LaMn9P4 (I4/mcm)

The starting structure is that of LaCo9Si4 (I4/mcm), with Co replaced by Mn, and Si replaced by P.

Method
VASP relaxed the atoms and the lattice in PBE, with PBE PAW potentials (P, Mn_pv, La), a 520 eV cutoff, Gaussian smearing of 0.1 eV and 5×5×5 k-points along the computed cell's own vectors. The spins are collinear and spin–orbit coupling is left out, so no moment has an orbital part. An atom's moment is the part within a sphere round it, so the atoms' moments needn't add up to the cell's. In a test, such moments on V to Ni lay typically 0.2 to 0.4 μB from measured ordered moments. In a test, a search of spin orders like the one below ended with antiparallel spins for three in four known antiferromagnets, and with parallel ones for seven in eight ferromagnets.

Computing times, on virtual CPUs of a shared Intel Xeon server
Method | k-points | Work | Runs | Total CPU time
PBE (VASP) | 5×5×5 | 1 cell of 28 atoms, relaxed | 4 | 8.3 h
A total includes any relaxation, mostly from another method's geometry, and further runs for band edges, spin states, other properties or references, whose cells and meshes can differ.

The PBE formation energy is against the pure elements, each relaxed by the same method, and has no fitted corrections. In a test on known compounds, such values lay typically 0.05 eV per atom from measured enthalpies, and over 0.18 in one case of ten. It doesn't show whether the crystal is stable against other compounds.

Structure
The crystal is tetragonal (I4/mcm). Its 28-atom cell in JSON:
{"lattice_angstrom": [[-3.8254, 3.8254, 5.8644], [3.8254, -3.8254, 5.8644], [3.8254, 3.8254, -5.8644]], "species": ["P", "P", "P", "P", "P", "P", "P", "P", "Mn", "Mn", "Mn", "Mn", "Mn", "Mn", "Mn", "Mn", "Mn", "Mn", "Mn", "Mn", "Mn", "Mn", "Mn", "Mn", "Mn", "Mn", "La", "La"], "fractional": [[0.7945, 0.2945, 0.8301], [0.2945, 0.4644, 0.5], [0.4644, 0.9644, 0.1699], [0.9644, 0.7945, 0.5], [0.5356, 0.0356, 0.8301], [0.7055, 0.5356, 0.5], [0.2055, 0.7055, 0.1699], [0.0356, 0.2055, 0.5], [0.4354, 0.3102, 0.7456], [0.3056, 0.8056, 0.7584], [0.8056, 0.0471, 0.5], [0.6944, 0.1945, 0.2416], [0.1945, 0.9529, 0.5], [0.4529, 0.6944, 0.5], [0.5646, 0.6898, 0.2544], [0.8102, 0.9354, 0.7456], [0.5471, 0.3056, 0.5], [0.0646, 0.8102, 0.8748], [0.9529, 0.4529, 0.7584], [0.3102, 0.5646, 0.8748], [0.9354, 0.1898, 0.1252], [0.1898, 0.0646, 0.2544], [0.6898, 0.4354, 0.1252], [0.5, 0.0, 0.5], [0.0471, 0.5471, 0.2416], [0.0, 0.5, 0.5], [0.25, 0.25, 0.0], [0.75, 0.75, 0.0]]}

Spin moments in μB, in the same order of atoms:
PBE: −0.01 −0.01 −0.01 −0.01 −0.01 −0.01 −0.01 −0.01 0.00 0.13 0.13 0.13 0.13 0.13 0.00 0.00 0.13 0.00 0.13 0.00 0.00 0.00 0.00 1.02 0.13 1.02 −0.02 −0.02

Results
Net spin moment of the 28-atom cell: PBE gives 2.91 μB
Formation energy: PBE gives −0.458 eV/atom
Volume: PBE gives 12.26 Å³ per atom

In PBE the state given has parallel spins, and no gap or one of under 0.1 eV. Its spins started with sizes of 4 μB on Mn. The crystal was first relaxed from a start with parallel spins, and one other pattern of signs was then tried at that geometry. The first state is the one given. The other had antiparallel spins that cancel, and lay within 1 meV per atom of Mn of it, above or below. So small a difference leaves the true order open. The relaxation kept the symmetry of the atoms and their starting spins. Any distortions of under 0.02 Å were then averaged out.